Relaxed structures: CIN

Hydrostatic pressure was applied to CIN. The atoms and the lattice relaxed at each pressure.

CIN (R3m), relaxed in vdW-DF2 (VASP):
{"group": "R3m", "cell": {"a": 6.92, "c": 5.994}, "sites": [["C", "3a", 0, 0, 0.9991], ["I", "3a", 0, 0, 0.3415], ["N", "3a", 0, 0, 0.8045]]}

CIN (R3m), relaxed in LDA (GPAW):
{"group": "R3m", "cell": {"a": 6.399, "c": 5.707}, "sites": [["C", "3a", 0, 0, 0.9978], ["I", "3a", 0, 0, 0.3529], ["N", "3a", 0, 0, 0.7943]]}

CIN (R3m), at 1 GPa, relaxed in vdW-DF2 (VASP):
{"group": "R3m", "cell": {"a": 6.628, "c": 5.954}, "sites": [["C", "3a", 0, 0, 0.9989], ["I", "3a", 0, 0, 0.3431], ["N", "3a", 0, 0, 0.8031]]}

CIN (R3m), at 1 GPa, relaxed in LDA (SIESTA):
{"group": "R3m", "cell": {"a": 6.162, "c": 5.711}, "sites": [["C", "3a", 0, 0, 0.9993], ["I", "3a", 0, 0, 0.355], ["N", "3a", 0, 0, 0.7907]]}

CIN (R3m), at 2 GPa, relaxed in vdW-DF2 (VASP):
{"group": "R3m", "cell": {"a": 6.451, "c": 5.922}, "sites": [["C", "3a", 0, 0, 0.9988], ["I", "3a", 0, 0, 0.3444], ["N", "3a", 0, 0, 0.8019]]}

CIN (R3m), at 2 GPa, relaxed in LDA (SIESTA):
{"group": "R3m", "cell": {"a": 6.037, "c": 5.696}, "sites": [["C", "3a", 0, 0, 0.9993], ["I", "3a", 0, 0, 0.3555], ["N", "3a", 0, 0, 0.7902]]}

CIN (R3m), at 3 GPa, relaxed in HSE06+D3 (VASP):
{"group": "R3m", "cell": {"a": 6.249, "c": 5.752}, "sites": [["C", "3a", 0, 0, 0.9997], ["I", "3a", 0, 0, 0.3467], ["N", "3a", 0, 0, 0.7987]]}

CIN (R3m), at 3 GPa, relaxed in rVV10 (our DFT code):
{"group": "R3m", "cell": {"a": 6.133, "c": 5.802}, "sites": [["C", "3a", 0, 0, 0.9987], ["I", "3a", 0, 0, 0.3487], ["N", "3a", 0, 0, 0.7977]]}

CIN (R3m), at 3 GPa, relaxed in r2SCAN+D3(BJ) (our DFT code):
{"group": "R3m", "cell": {"a": 6.142, "c": 5.786}, "sites": [["C", "3a", 0, 0, 0.9999], ["I", "3a", 0, 0, 0.3453], ["N", "3a", 0, 0, 0.7999]]}

CIN (R3m), at 3 GPa, relaxed in vdW-DF2 (VASP):
{"group": "R3m", "cell": {"a": 6.32, "c": 5.895}, "sites": [["C", "3a", 0, 0, 0.9987], ["I", "3a", 0, 0, 0.3454], ["N", "3a", 0, 0, 0.801]]}

CIN (R3m), at 3 GPa, relaxed in LDA (SIESTA):
{"group": "R3m", "cell": {"a": 5.938, "c": 5.682}, "sites": [["C", "3a", 0, 0, 0.9993], ["I", "3a", 0, 0, 0.356], ["N", "3a", 0, 0, 0.7898]]}

CIN (R3m), at 4 GPa, relaxed in vdW-DF2 (VASP):
{"group": "R3m", "cell": {"a": 6.217, "c": 5.871}, "sites": [["C", "3a", 0, 0, 0.9986], ["I", "3a", 0, 0, 0.3463], ["N", "3a", 0, 0, 0.8002]]}
